Tetragonal BaAgPTe4 from first principles

This crystal was modelled from BaAgPS4 (I-4) by replacing S by Te.

We optimised the atoms and lattice with plane-wave HSE06 in VASP, keeping the symmetry. For comparison we relaxed it with r2SCAN (VASP) and the machine-learned potential SevenNet-0.

Computing times, on virtual CPUs of a shared Intel Xeon server
Method | k-points | One run
HSE06 (VASP) | 2×2×2 | not given
r2SCAN (VASP) | 5×5×5 | not given
MGGAC (VASP) | 5×5×5 | not given
mBJ (VASP) | 5×5×5 | not given
B3LYP (PySCF) | 3×3×3 | 42 min on 1 CPU
HSE06+BSE (VASP) | 5×5×5 | not given
SevenNet-0 | n/a | under 1 s on 1 CPU
One run is the wall time to compute the 7-atom cell from scratch, at fixed geometry with those k-points, plus any analysis of its bands, orbitals and charges, which differs between methods. Semilocal runs correct the energies, forces and stresses of HSE06 (VASP) for a coarse k-mesh, and a single run's time leaves them out. The time of a method with +BSE in its name includes its semilocal bands and screening, but not the run whose gap it borrows.

A machine-learned potential finds that this structure, once disturbed, distorts and gains at least 67 meV per atom. Spin-orbit coupling is left out of the properties listed below, though the crystal holds Te. The formation energy's elemental references include orthorhombic P. Optical values are for the mean permittivity over polarisations, from direct transitions, broadened by 0.1 eV or more, and lack excitons, local fields and phonons. They have a k-mesh of their own (8×8×8), which can leave them a few per cent off. The onset of absorption is not the band gap. In tests on known crystals, it was typically 23% too low in PBEsol and 8% too low in r2SCAN. The HSE06 k-mesh is coarse, which can put its gap about 0.1 eV off.

{"space_group": "I-4 (No. 82)", "abc_angstrom": [8.085, 8.085, 8.63], "angles": [90, 90, 90], "sites": [["P", "2d", 0.5, 0, 0.25], ["Te", "8g", 0.2762, 0.1531, 0.1209], ["Ag", "2a", 0, 0, 0], ["Ba", "2b", 0, 0, 0.5]]}

Property | Method and value
Band gap (eV) | HSE06 gives 1.19, r2SCAN gives 0.62
Formation energy (eV/atom) | HSE06 gives −0.495, r2SCAN gives −0.482, SevenNet-0 gives −0.482
Volume per atom (Å³) | HSE06 gives 40.29, r2SCAN gives 39.69, SevenNet-0 gives 37.77
Onset of strong absorption (10 per μm), in eV | r2SCAN gives 1.22

In HSE06 the gap is indirect; the valence edge is mainly Te p. The hybrid B3LYP in the program PySCF disagrees on the onset of strong absorption (10 per μm), giving 2.08 eV. PBEsol in the program VASP disagrees on the band gap, giving 0.14 eV. PBEsol+D3(BJ) in the program GPAW has no result, as it relaxes the parent to another structure. Local-orbital PBEsol+D3 in the program SIESTA has no result, as its relaxation didn't settle in 14 steps. Excitons were added by the Bethe-Salpeter equation (HSE06+BSE, in VASP), on r2SCAN bands moved rigidly to the gap of HSE06. In tests, such excitons' binding energies lay 10 to 90% above those of published calculations. The ions are held still. In a polar crystal their screening weakens the real binding, at times severalfold if it is well under 1 eV. In HSE06+BSE, the lowest direct exciton's binding energy is 0.26 eV. The binding energy counts from the smallest direct gap, and that exciton is dark or weak.

At 0 K, PBEsol in the program VASP finds a vibration that is very soft or unstable.